V2W3C (P4132)

The starting structure is that of W3Re2C (P4132), with Re replaced by V.

Method
VASP relaxed the atoms and the lattice in PBE, with PBE PAW potentials (C, V_pv, W_sv), a 520 eV cutoff, Gaussian smearing of 0.1 eV and 4×4×4 k-points along the computed cell's own vectors. The spins are collinear and spin–orbit coupling is left out, so no moment has an orbital part. An atom's moment is the part within a sphere round it, so the atoms' moments needn't add up to the cell's.

Computing times, on virtual CPUs of a shared server
Method | k-points | Work | Runs | Total CPU time
PBE (VASP) | 4×4×4 | 1 cell of 24 atoms, relaxed | 4 | 3 h
A total includes any relaxation, mostly from another method's geometry, and further runs for band edges, spin states, other properties or references, whose cells and meshes can differ.

A machine-learned potential finds that the relaxed structure, once disturbed, distorts and gains about 54 meV per atom or more. The PBE formation energy is against the pure elements, each relaxed by the same method, and has no fitted corrections. In a test on known compounds, such values lay typically 0.05 eV per atom from measured enthalpies, and over 0.18 in one case of ten. It doesn't show whether the crystal is stable against other compounds.

Structure
The crystal is cubic, P4132 (No. 213), with a = 6.873 Å. These and the sites are of the conventional cell, and the computed one has 24 atoms.

Element | Site | Position | Spin moment in PBE (μB)
C | 4a | 0.3750, 0.3750, 0.3750 | 0.00
V | 8c | 0.0701, 0.0701, 0.0701 | 0.00
W | 12d | 0.1250, 0.2021, 0.4521 | 0.00

Results
Net spin moment of the 24-atom cell: PBE gives 0.00 μB
Formation energy: PBE gives 0.015 eV/atom
Volume: PBE gives 13.53 Å³ per atom

In PBE the state given has no atom with a moment of 0.1 μB or more, and no gap or one of under 0.1 eV. Its spins started with sizes of 2.5 μB on V. The crystal was first relaxed from a start with parallel spins, and two other patterns of signs were then tried at that geometry. Both ended with much the same moments as the first. An order that wasn't tried may lie lower. The relaxation kept the symmetry of the atoms and their starting spins. Any distortions of under 0.02 Å were then averaged out.